Relaxed structures: Sc5In3N8

The amount of Pb in Sc5In3N8 was varied, by putting it in place of one In atom (site 2 of 3) in cells of 64 and 32 atoms. In each cell the atoms and the lattice relaxed.

Sc5In3N8 (P4mm), relaxed in r2SCAN50:
{"group": "P4mm", "cell": {"a": 3.191, "c": 18.115}, "sites": [["In", "1a", 0, 0, 0.0002], ["In", "1a", 0, 0, 0.7476], ["In", "1b", 0.5, 0.5, 0.1275], ["N", "1a", 0, 0, 0.1276], ["N", "1a", 0, 0, 0.376], ["N", "1a", 0, 0, 0.6207], ["N", "1a", 0, 0, 0.8738], ["N", "1b", 0.5, 0.5, 0.2547], ["N", "1b", 0.5, 0.5, 0.4994], ["N", "1b", 0.5, 0.5, 0.7481], ["N", "1b", 0.5, 0.5, 0.9996], ["Sc", "1a", 0, 0, 0.2528], ["Sc", "1a", 0, 0, 0.4991], ["Sc", "1b", 0.5, 0.5, 0.3763], ["Sc", "1b", 0.5, 0.5, 0.6227], ["Sc", "1b", 0.5, 0.5, 0.8738]]}

Pb substituting for In (site 2 of 3) in Sc5In3N8 (P4mm), 8.33% Pb, spin-polarized, relaxed in r2SCAN:
{"group": "I4mm", "cell": {"a": 6.454, "c": 36.741}, "sites": [["In", "2a", 0, 0, 0.8145], ["In", "4b", 0, 0.5, 0.3144], ["In", "8c", 0.2488, 0.2488, 0.749], ["In", "8c", 0.2499, 0.2499, 0.6229], ["N", "2a", 0, 0, 0.1233], ["N", "2a", 0, 0, 0.2471], ["N", "2a", 0, 0, 0.3799], ["N", "2a", 0, 0, 0.4999], ["N", "2a", 0, 0, 0.6233], ["N", "2a", 0, 0, 0.7484], ["N", "2a", 0, 0, 0.8795], ["N", "2a", 0, 0, 0.9999], ["N", "4b", 0, 0.5, 0.1235], ["N", "4b", 0, 0.5, 0.2499], ["N", "4b", 0, 0.5, 0.3785], ["N", "4b", 0, 0.5, 0.4997], ["N", "8c", 0.2447, 0.2447, 0.8143], ["N", "8c", 0.2498, 0.2498, 0.6861], ["N", "8c", 0.2499, 0.2499, 0.9388], ["N", "8c", 0.25, 0.25, 0.5595], ["Pb", "2a", 0, 0, 0.3144], ["Sc", "2a", 0, 0, 0.0605], ["Sc", "2a", 0, 0, 0.1855], ["Sc", "2a", 0, 0, 0.4394], ["Sc", "2a", 0, 0, 0.5605], ["Sc", "2a", 0, 0, 0.6858], ["Sc", "2a", 0, 0, 0.9393], ["Sc", "4b", 0, 0.5, 0.0605], ["Sc", "4b", 0, 0.5, 0.1856], ["Sc", "4b", 0, 0.5, 0.4392], ["Sc", "8c", 0.2486, 0.2486, 0.8788], ["Sc", "8c", 0.2499, 0.2499, 0.9997]]}

Pb substituting for In (site 2 of 3) in Sc5In3N8 (P4mm), 8.33% Pb, spin-polarized, relaxed in PBEsol:
{"group": "I4mm", "cell": {"a": 6.42, "c": 36.558}, "sites": [["In", "2a", 0, 0, 0.8147], ["In", "4b", 0, 0.5, 0.3147], ["In", "8c", 0.2488, 0.2488, 0.749], ["In", "8c", 0.2499, 0.2499, 0.6226], ["N", "2a", 0, 0, 0.1233], ["N", "2a", 0, 0, 0.248], ["N", "2a", 0, 0, 0.3798], ["N", "2a", 0, 0, 0.4997], ["N", "2a", 0, 0, 0.6233], ["N", "2a", 0, 0, 0.7491], ["N", "2a", 0, 0, 0.8795], ["N", "2a", 0, 0, 0.9998], ["N", "4b", 0, 0.5, 0.1235], ["N", "4b", 0, 0.5, 0.2499], ["N", "4b", 0, 0.5, 0.3788], ["N", "4b", 0, 0.5, 0.4996], ["N", "8c", 0.2465, 0.2465, 0.8145], ["N", "8c", 0.2499, 0.2499, 0.6861], ["N", "8c", 0.2499, 0.2499, 0.9387], ["N", "8c", 0.25, 0.25, 0.0592], ["Pb", "2a", 0, 0, 0.3145], ["Sc", "2a", 0, 0, 0.0602], ["Sc", "2a", 0, 0, 0.1853], ["Sc", "2a", 0, 0, 0.4394], ["Sc", "2a", 0, 0, 0.5602], ["Sc", "2a", 0, 0, 0.6855], ["Sc", "2a", 0, 0, 0.9394], ["Sc", "4b", 0, 0.5, 0.0602], ["Sc", "4b", 0, 0.5, 0.1856], ["Sc", "4b", 0, 0.5, 0.4392], ["Sc", "8c", 0.2487, 0.2487, 0.879], ["Sc", "8c", 0.25, 0.25, 0.9996]]}

Pb substituting for In (site 2 of 3) in Sc5In3N8 (P4mm), 16.7% Pb, spin-polarized, relaxed in r2SCAN:
32
Lattice="-3.233 3.233 0 -3.233 -3.233 0 3.233 0 18.4697" pbc="T T T"
Pb -1.617 -1.617 2.389
N -3.233 0 2.387
N 0 0 2.387
In -1.617 1.617 2.384
Sc -3.233 0 4.801
Sc 0 0 4.801
N -1.617 1.617 4.767
N -1.617 -1.617 4.855
Sc -1.617 -1.617 7.021
N -3.233 0 6.999
N 0 0 6.999
Sc -1.617 1.617 7.018
Sc -3.233 0 9.238
Sc 0 0 9.238
N -1.617 1.617 9.23
N -1.617 -1.617 9.252
N -3.233 0 11.433
N 0 0 11.433
Sc -1.617 -1.617 11.465
Sc -1.617 1.617 11.473
N -1.617 -1.617 13.789
In -3.233 0 13.758
In 0 0 13.758
N -1.617 1.617 13.761
Sc -1.617 -1.617 16.052
N -3.233 0 16.078
N 0 0 16.078
Sc -1.617 1.617 16.066
N -1.617 1.617 18.293
In -3.233 0 18.395
In 0 0 18.395
N -1.617 -1.617 18.463

Pb substituting for In (site 2 of 3) in Sc5In3N8 (P4mm), 16.7% Pb, spin-polarized, relaxed in PBEsol:
32
Lattice="-3.2159 3.2159 0 -3.2159 -3.2159 0 3.2159 0 18.3768" pbc="T T T"
N -1.608 1.608 0
Pb -1.608 -1.608 2.381
N -3.216 0 2.38
N 0 0 2.38
In -1.608 1.608 2.384
N -1.608 -1.608 4.827
Sc -3.216 0 4.788
Sc 0 0 4.788
N -1.608 1.608 4.754
Sc -1.608 -1.608 6.987
N -3.216 0 6.962
N 0 0 6.962
Sc -1.608 1.608 6.982
N -1.608 -1.608 9.198
Sc -3.216 0 9.188
Sc 0 0 9.188
N -1.608 1.608 9.18
Sc -1.608 -1.608 11.397
N -3.216 0 11.363
N 0 0 11.363
Sc -1.608 1.608 11.403
N -1.608 -1.608 13.718
In -3.216 0 13.678
In 0 0 13.678
N -1.608 1.608 13.695
Sc -1.608 -1.608 15.97
N -3.216 0 16.001
N 0 0 16.001
Sc -1.608 1.608 15.978
N -1.608 1.608 18.225
In -3.216 0 18.302
In 0 0 18.302

Pb substituting for In (site 2 of 3) in Sc5In3N8 (P4mm), 16.7% Pb, spin-polarized, relaxed in HSE06:
32
Lattice="-3.2203 3.2203 0 -3.2203 -3.2203 0 3.2203 0 18.431" pbc="T T T"
N -1.61 1.61 0.003
Pb -1.61 -1.61 2.378
N -3.22 0 2.374
N 0 0 2.374
In -1.61 1.61 2.374
N -1.61 1.61 4.744
N -1.61 -1.61 4.823
Sc -3.22 0 4.792
Sc 0 0 4.792
Sc -1.61 -1.61 7.007
N -3.22 0 6.98
N 0 0 6.98
Sc -1.61 1.61 7.002
N -1.61 -1.61 9.231
Sc -3.22 0 9.218
Sc 0 0 9.218
N -1.61 1.61 9.215
Sc -1.61 -1.61 11.442
N -3.22 0 11.42
N 0 0 11.42
Sc -1.61 1.61 11.446
In -3.22 0 13.728
In 0 0 13.728
N -1.61 1.61 13.745
N -1.61 -1.61 13.768
Sc -1.61 -1.61 16.015
Sc -1.61 1.61 16.028
N -3.22 0 16.052
N 0 0 16.052
In -3.22 0 18.348
In 0 0 18.348
N -1.61 1.61 18.281
